Relaxed structures: In4PN3

In In4PN3, one P atom in 4 was replaced by Ge or Te. All runs used one cell of 32 atoms, in which the atoms and the lattice relaxed.

In4PN3 (P-43m), relaxed in PBE+D3 (CP2K):
{"group": "P-43m", "cell": {"a": 5.268}, "sites": [["In", "4e", 0.269, 0.269, 0.731], ["N", "3c", 0, 0.5, 0.5], ["P", "1a", 0, 0, 0]]}

Ge substituting for P in In4PN3 (P-43m), 1 in 4, relaxed in r2SCAN (VASP):
{"group": "I-43m", "cell": {"a": 10.491}, "sites": [["Ge", "2a", 0, 0, 0], ["In", "8c", 0.1366, 0.1366, 0.8634], ["In", "24g", 0.1338, 0.1338, 0.3648], ["N", "24g", 0.0003, 0.2516, 0.2516], ["P", "6b", 0, 0, 0.5]]}

Ge substituting for P in In4PN3 (P-43m), 1 in 4, relaxed in PBE (VASP):
{"group": "I-43m", "cell": {"a": 10.596}, "sites": [["Ge", "2a", 0, 0, 0], ["In", "8c", 0.1369, 0.1369, 0.8631], ["In", "24g", 0.1337, 0.1337, 0.365], ["N", "24g", 0.0005, 0.2515, 0.2515], ["P", "6b", 0, 0, 0.5]]}

Ge substituting for P in In4PN3 (P-43m), 1 in 4, relaxed in PBE+D3 (CP2K):
{"group": "I-43m", "cell": {"a": 10.575}, "sites": [["Ge", "2a", 0, 0, 0], ["In", "8c", 0.137, 0.137, 0.863], ["In", "24g", 0.1338, 0.1338, 0.365], ["N", "24g", 0.0006, 0.2515, 0.2515], ["P", "6b", 0, 0, 0.5]]}

Te substituting for P in In4PN3 (P-43m), 1 in 4, relaxed in r2SCAN (VASP):
{"group": "I-43m", "cell": {"a": 10.542}, "sites": [["In", "8c", 0.1478, 0.1478, 0.8522], ["In", "24g", 0.1332, 0.1332, 0.3645], ["N", "24g", 0.0001, 0.2518, 0.7482], ["P", "6b", 0, 0, 0.5], ["Te", "2a", 0, 0, 0]]}

Te substituting for P in In4PN3 (P-43m), 1 in 4, relaxed in PBE (VASP):
{"group": "I-43m", "cell": {"a": 10.645}, "sites": [["In", "8c", 0.1476, 0.1476, 0.8524], ["In", "24g", 0.133, 0.133, 0.3646], ["N", "24g", 0.0002, 0.2518, 0.7482], ["P", "6b", 0, 0, 0.5], ["Te", "2a", 0, 0, 0]]}

Te substituting for P in In4PN3 (P-43m), 1 in 4, relaxed in PBE+D3 (CP2K):
{"group": "I-43m", "cell": {"a": 10.621}, "sites": [["In", "8c", 0.1479, 0.1479, 0.8521], ["In", "24g", 0.1331, 0.1331, 0.3646], ["N", "24g", 0, 0.2519, 0.7481], ["P", "6b", 0, 0, 0.5], ["Te", "2a", 0, 0, 0]]}
